Crystal record: Ti5Nb3 (Pm)

The starting structure is that of Ti (P6_3/mmc), with 3/8 of the Ti replaced by Nb in one ordered arrangement.

We optimised the atoms and lattice with plane-wave LDA in VASP, keeping the symmetry. We then ran r2SCAN (VASP) on the result. For comparison we relaxed it with the machine-learned potential SevenNet-0.

Computing times, on virtual CPUs of a shared server
Method | k-points | One run
LDA (VASP) | 7×13×4 | 3.3 min on 4 CPUs
r2SCAN (VASP) | 7×13×4 | 3.2 min on 12 CPUs
SevenNet-0 | n/a | under 1 s on 1 CPU
One run is the wall time to compute the 8-atom cell from scratch, at fixed geometry with those k-points, plus any analysis of its bands, orbitals and charges, which differs between methods.

A machine-learned potential finds that this structure, once disturbed, distorts and gains at least 47 meV per atom. The density of states is a broadened average over interpolated bands, and can be 20% or more from the value at the Fermi level itself.

The crystal is monoclinic (Pm). Its primitive cell in fractional coordinates:
a, b, c = 5.197, 2.712, 9.37 Å; α, β, γ = 90°, 90.48°, 90°
Ti 0.362 0.5 0.1169
Ti 0.1431 0 0.8794
Ti 0.8586 0 0.1175
Ti 0.8749 0 0.6312
Ti 0.6465 0.5 0.8796
Nb 0.117 0 0.3716
Nb 0.3772 0.5 0.6316
Nb 0.6209 0.5 0.3722

At 0 K, SevenNet-0 finds it unstable, with imaginary vibration at the zone centre (down to 28i cm⁻¹). In LDA it is unstable against its elements.

Method | Formation energy (eV/atom) | Volume per atom (Å³) | Density of states at E_F (states/eV per atom)
LDA | 0.088 | 16.51 | 1.23
SevenNet-0 | 0.020 | 17.77 | n/a
r2SCAN | n/a | n/a | 1.05

It has no band gap in LDA, and the states at the Fermi level are mainly Ti d and Nb d.